Hexagonal Co6BGa2 from first principles

Co6BGa2 was derived from Co6BGe2 (P-62m) by replacing Ge by Ga.

GPAW relaxed the cell in PBEsol, with GPAW's PBE PAW data sets, plane waves to 650 eV, Gaussian smearing of 0.1 eV. That geometry also served for MVS (VASP). A copy was also relaxed with the machine-learned potential PET-OMat-S and r2SCAN (VASP).

Computing times, on virtual CPUs of a shared Intel Xeon server
Method | k-points | One run
PBEsol (GPAW) | 6×6×12 | 1.9 min on 6 CPUs
MVS (VASP) | 6×6×12 | not given
r2SCAN (VASP) | 6×6×12 | not given
PET-OMat-S | n/a | under 1 s on 1 CPU
PBEsol+DMFT (w2dynamics) | 16×8×8 | not given
One run is the wall time to compute the 9-atom cell from scratch, at fixed geometry with those k-points, plus any analysis of its bands, orbitals and charges, which differs between methods. DMFT's k-points and times are for primitive cells, which can have fewer atoms, and one run covers its bands and all the iterations of its loop.

MVS is the meta-GGA “made very simple”, a forerunner of SCAN. The density of states is a broadened average over interpolated bands, and can be 20% or more from the value at the Fermi level itself. Bulk Co6BGa2 was computed with parallel spins. At its relaxed geometry under PBEsol, one antiparallel start ends about 70 meV per magnetic atom higher, and no other order was tried.

The crystal is hexagonal (P-62m). Its primitive cell in extended XYZ format, in Å:
9
Lattice="6.4041 0 0 -3.202 5.5461 0 0 0 2.6763" pbc="T T T"
B 0 0 1.338
Co 1.531 0 0
Co 2.436 4.22 0
Co -0.766 1.326 0
Co 4.019 0 1.338
Co 1.193 2.066 1.338
Co -2.009 3.481 1.338
Ga 0 3.697 0
Ga 3.202 1.849 0

At 0 K, PET-OMat-S finds no imaginary vibration in a supercell of 18 atoms.

Property | Method and value
Formation energy (eV/atom) | PBEsol gives −0.148, PET-OMat-S gives −0.134
Spin moment per atom (μB) | PBEsol gives 0.69, MVS gives 0.98, r2SCAN gives 0.98
Volume per atom (Å³) | PBEsol gives 10.56, PET-OMat-S gives 10.96
Bulk modulus (GPa) | PET-OMat-S gives 173
Density of states at E_F (states/eV per atom) | PBEsol gives 1.30, MVS gives 1.21, r2SCAN gives 0.89

It has no band gap in PBEsol, and the states at the Fermi level are mainly Co d. Dynamical mean-field theory (PBEsol+DMFT in w2dynamics; U = 7.3 eV and J = 0.88 eV on Co d) describes the paramagnet at 600 K. Such results depend on U and J. The paramagnet is a Fermi liquid. It has a mass enhancement of 2.0 and no large unscreened d moment.